Relaxed structures: BaMgAu2Ga

One point defect at a time was put into BaMgAu2Ga: Au vacancy; Mg-on-Au antisite. The perfect cell has 25 atoms. Its lattice was held, and the atoms relaxed.

BaMgAu2Ga (I-4m2), relaxed in r2SCAN+D3(BJ):
{"group": "I-4m2", "cell": {"a": 4.423, "c": 12.012}, "sites": [["Au", "4e", 0, 0, 0.3774], ["Ba", "2a", 0, 0, 0], ["Ga", "2d", 0, 0.5, 0.75], ["Mg", "2c", 0, 0.5, 0.25]]}

A neutral Au vacancy in BaMgAu2Ga (I-4m2), 25-atom cell, relaxed in r2SCAN:
24
Lattice="6.6858 2.2286 6.0435 2.2286 -6.6858 -6.0435 -2.2286 6.6858 -6.0435" pbc="T T T"
Mg 2.521 -0.038 -9.051
Ga 0 2.229 -9.091
Au 0.151 0.01 -7.632
Ba 2.25 -2.206 -5.983
Ba 2.263 2.175 -6.029
Ba 6.665 2.206 -5.983
Au 4.463 -4.519 -4.599
Au 0.041 4.441 -4.613
Au 4.451 4.519 -4.599
Au 4.457 0 -4.205
Ga 2.232 4.437 -3.078
Mg 4.435 -2.379 -2.975
Ga 2.118 0.022 -2.993
Ga 6.797 -0.022 -2.993
Mg 0 2.229 -3.038
Mg 4.48 2.379 -2.975
Au 2.078 -2.239 -1.589
Au 6.71 -2.291 -1.497
Au 2.205 2.291 -1.497
Ba 4.457 0 -0.129
Ba 4.422 4.511 0.014
Au 6.645 2.245 1.431
Mg 6.394 0.038 3.036
Ga 4.453 2.249 2.965

A neutral Au vacancy in BaMgAu2Ga (I-4m2), 25-atom cell, relaxed in PBEsol:
24
Lattice="6.6379 2.2126 5.9462 2.2126 -6.6379 -5.9462 -2.2126 6.6379 -5.9462" pbc="T T T"
Mg 2.495 -0.04 -8.887
Ga 0 2.213 -8.938
Au 0.134 0.009 -7.463
Ba 2.237 -2.199 -5.88
Ba 2.254 2.159 -5.942
Ba 6.613 2.199 -5.88
Au 0.037 4.414 -4.576
Au 4.432 -4.485 -4.535
Au 4.418 4.485 -4.535
Au 4.425 0 -4.224
Ga 2.108 0.012 -2.952
Ga 6.743 -0.012 -2.952
Mg 0 2.213 -2.998
Ga 2.207 4.384 -3.03
Mg 4.407 -2.336 -2.925
Mg 4.444 2.336 -2.925
Au 2.078 -2.221 -1.517
Au 6.665 -2.253 -1.441
Au 2.186 2.253 -1.441
Ba 4.425 0 -0.115
Ba 4.384 4.479 0.004
Au 6.601 2.224 1.37
Ga 4.431 2.254 2.916
Mg 6.356 0.04 3.005

A neutral Au vacancy in BaMgAu2Ga (I-4m2), 25-atom cell, relaxed in r2SCAN+D3(BJ):
24
Lattice="6.6344 2.2115 6.0062 2.2115 -6.6344 -6.0062 -2.2115 6.6344 -6.0062" pbc="T T T"
Mg 2.516 -0.04 -8.983
Ga 0 2.211 -9.035
Au 0.148 0.012 -7.573
Ba 2.257 2.154 -5.995
Ba 2.243 -2.182 -5.947
Ba 6.602 2.182 -5.947
Au 4.427 -4.489 -4.576
Au 0.047 4.409 -4.599
Au 4.419 4.489 -4.576
Au 4.423 0 -4.207
Mg 4.403 -2.358 -2.956
Ga 2.099 0.017 -2.978
Ga 6.747 -0.017 -2.978
Mg 0 2.211 -3.026
Mg 4.443 2.358 -2.956
Ga 2.216 4.408 -3.048
Au 2.063 -2.223 -1.567
Au 6.661 -2.264 -1.479
Au 2.185 2.264 -1.479
Ba 4.423 0 -0.13
Ba 4.378 4.48 0.011
Au 6.588 2.226 1.407
Mg 6.33 0.04 3.029
Ga 4.418 2.227 2.958

A neutral Mg-on-Au antisite in BaMgAu2Ga (I-4m2), 25-atom cell, relaxed in r2SCAN:
25
Lattice="6.6858 2.2286 6.0435 2.2286 -6.6858 -6.0435 -2.2286 6.6858 -6.0435" pbc="T T T"
Mg 2.221 0.029 -9.104
Ga 0 2.229 -9.087
Au 0.035 0.001 -7.557
Mg 4.457 0 -7.24
Ba 2.139 -2.305 -6.035
Ba 2.141 2.308 -5.995
Au 4.478 -4.447 -4.595
Au 4.436 4.447 -4.595
Au 0.023 -0.015 -4.539
Au 4.457 0 -4.538
Au -0.023 4.472 -4.539
Mg 4.424 -2.251 -3.048
Ga 2.244 0.015 -3.029
Ga 6.67 -0.015 -3.029
Mg 0 2.229 -3.021
Mg 4.49 2.251 -3.048
Ga 2.234 4.512 -3.023
Au 6.667 -2.292 -1.534
Au 2.194 -2.23 -1.514
Au 2.248 2.292 -1.534
Ba 4.457 0 -0.063
Ba 0.09 0.076 0.009
Ba 4.545 4.377 0.049
Mg 6.694 -0.029 2.983
Ga 4.452 2.173 3.02

A neutral Mg-on-Au antisite in BaMgAu2Ga (I-4m2), 25-atom cell, relaxed in PBEsol:
25
Lattice="6.6379 2.2126 5.9462 2.2126 -6.6379 -5.9462 -2.2126 6.6379 -5.9462" pbc="T T T"
Mg 2.197 0.024 -8.967
Ga 0 2.213 -8.938
Au 0.039 0.005 -7.392
Mg 4.425 0 -7.122
Ba 2.136 -2.287 -5.936
Ba 2.135 2.279 -5.897
Au 4.444 -4.417 -4.557
Au 4.407 4.417 -4.557
Au 0.023 -0.012 -4.512
Au 4.425 0 -4.45
Au -0.023 4.437 -4.512
Mg 4.391 -2.249 -2.987
Ga 2.213 0.012 -2.969
Ga 6.638 -0.012 -2.969
Mg 0 2.213 -2.975
Mg 4.46 2.249 -2.987
Ga 2.212 4.458 -2.996
Au 6.621 -2.274 -1.473
Au 2.229 2.274 -1.473
Au 2.174 -2.217 -1.446
Ba 4.425 0 -0.067
Ba 0.077 0.074 0.01
Ba 4.503 4.359 0.049
Mg 6.654 -0.024 2.925
Ga 4.426 2.18 2.95

A neutral Mg-on-Au antisite in BaMgAu2Ga (I-4m2), 25-atom cell, relaxed in r2SCAN+D3(BJ):
25
Lattice="6.6344 2.2115 6.0062 2.2115 -6.6344 -6.0062 -2.2115 6.6344 -6.0062" pbc="T T T"
Mg 2.21 0.028 -9.048
Ga 0 2.211 -9.032
Au 0.04 0.003 -7.499
Mg 4.423 0 -7.193
Ba 2.127 -2.284 -5.997
Ba 2.129 2.285 -5.956
Au 4.445 -4.414 -4.58
Au 4.401 4.414 -4.58
Au 0.02 -0.015 -4.526
Au 4.423 0 -4.511
Au -0.02 4.438 -4.526
Mg 4.388 -2.238 -3.026
Ga 2.222 0.015 -3.007
Ga 6.623 -0.015 -3.007
Mg 0 2.211 -3.004
Mg 4.458 2.238 -3.026
Ga 2.216 4.486 -3.003
Au 6.615 -2.278 -1.515
Au 2.172 -2.215 -1.493
Au 2.231 2.278 -1.515
Ba 4.423 0 -0.068
Ba 0.084 0.073 0.009
Ba 4.505 4.349 0.05
Mg 6.636 -0.028 2.964
Ga 4.419 2.149 3.003
